Relaxed structures: Zr2IrAuSn2

Films of Zr2IrAuSn2 with (11-20) faces were cut to different thicknesses. Each has the bulk's composition, and bare surfaces. Indices refer to the conventional cell of the ordered crystal (R3m). On the cubic axes of the simpler crystal in which Ir and Au aren't told apart, (11-20) is of the type {110}. The in-plane lattice was held at the bulk's, and all atoms relaxed.

The (11-20) surface of Zr2IrAuSn2 (R3m), 4.5 Å film, relaxed in PBEsol:
12
Lattice="7.7889 0 0 -2.6106 7.3612 0 0 0 15.2547" pbc="T T F"
Sn 3.784 5.498 6.251
Sn 1.292 1.896 6.412
Au -1.227 6.389 6.395
Zr 4.012 0.041 6.65
Ir 3.899 2.768 6.677
Zr 6.375 3.652 6.869
Zr 5.069 7.332 8.386
Zr 2.707 3.721 8.605
Ir 2.594 6.449 8.578
Sn -0.013 5.576 8.843
Au 0.079 2.708 8.859
Sn 5.089 1.818 9.004

The (11-20) surface of Zr2IrAuSn2 (R3m), 6.8 Å film, relaxed in PBEsol:
18
Lattice="7.7889 0 0 -2.6106 7.3612 0 0 0 17.5095" pbc="T T F"
Sn 1.281 1.941 6.285
Sn 3.787 5.513 6.37
Au -1.311 6.475 6.524
Zr 3.928 0.046 6.595
Zr 6.406 3.689 6.585
Ir 3.957 2.747 6.665
Sn 5.241 1.779 8.755
Au 0.044 2.679 8.755
Zr 2.748 3.654 8.755
Sn 0.05 5.452 8.755
Ir 2.523 6.472 8.755
Zr 5.088 7.232 8.755
Ir 3.957 2.747 10.844
Zr 3.928 0.046 10.915
Zr 6.406 3.689 10.924
Au -1.311 6.475 10.986
Sn 3.787 5.513 11.139
Sn 1.281 1.941 11.224

The (11-20) surface of Zr2IrAuSn2 (R3m), 9.0 Å film, relaxed in PBEsol:
24
Lattice="7.7889 0 0 -2.6106 7.3612 0 0 0 19.7642" pbc="T T F"
Sn 1.252 1.952 6.278
Sn 3.779 5.519 6.334
Au -1.301 6.46 6.533
Zr 3.956 0.056 6.61
Zr 6.402 3.655 6.625
Ir 3.936 2.755 6.689
Zr 2.689 3.669 8.718
Ir 2.595 6.461 8.723
Zr 5.113 7.305 8.681
Sn 5.164 1.798 8.834
Au 0.002 2.722 8.784
Sn 0.072 5.496 8.754
Sn 3.859 5.478 10.93
Sn 1.377 1.816 11.01
Ir 3.9 2.781 11.041
Au -1.303 6.402 10.98
Zr 1.384 7.35 11.046
Zr 6.418 3.625 11.083
Ir 2.631 6.435 13.076
Zr 5.096 7.335 13.139
Au 0.004 2.779 13.231
Zr 2.65 3.736 13.154
Sn 5.084 1.838 13.43
Sn -0.054 5.633 13.487

The (11-20) surface of Zr2IrAuSn2 (R3m), 11.3 Å film, relaxed in PBEsol:
30
Lattice="7.7889 0 0 -2.6106 7.3612 0 0 0 22.0189" pbc="T T F"
Sn 1.233 1.969 6.245
Sn 3.773 5.543 6.326
Au -1.307 6.476 6.545
Zr 3.954 0.055 6.603
Zr 6.399 3.669 6.598
Ir 3.935 2.759 6.672
Zr 2.709 3.673 8.717
Sn 0.068 5.493 8.748
Ir 2.581 6.458 8.746
Zr 5.105 7.288 8.722
Sn 5.175 1.789 8.81
Au 0.009 2.716 8.755
Zr 3.943 0.001 11.009
Sn 1.379 1.851 11.009
Ir 3.961 2.755 11.009
Zr 6.426 3.659 11.009
Sn 3.802 5.478 11.009
Au -1.331 6.419 11.009
Sn 5.175 1.789 13.209
Au 0.009 2.716 13.264
Zr 2.709 3.673 13.302
Sn 0.068 5.493 13.271
Ir 2.581 6.458 13.273
Zr 5.105 7.288 13.297
Ir 3.935 2.759 15.347
Zr 3.954 0.055 15.416
Zr 6.399 3.669 15.421
Au -1.307 6.476 15.474
Sn 3.773 5.543 15.693
Sn 1.233 1.969 15.774
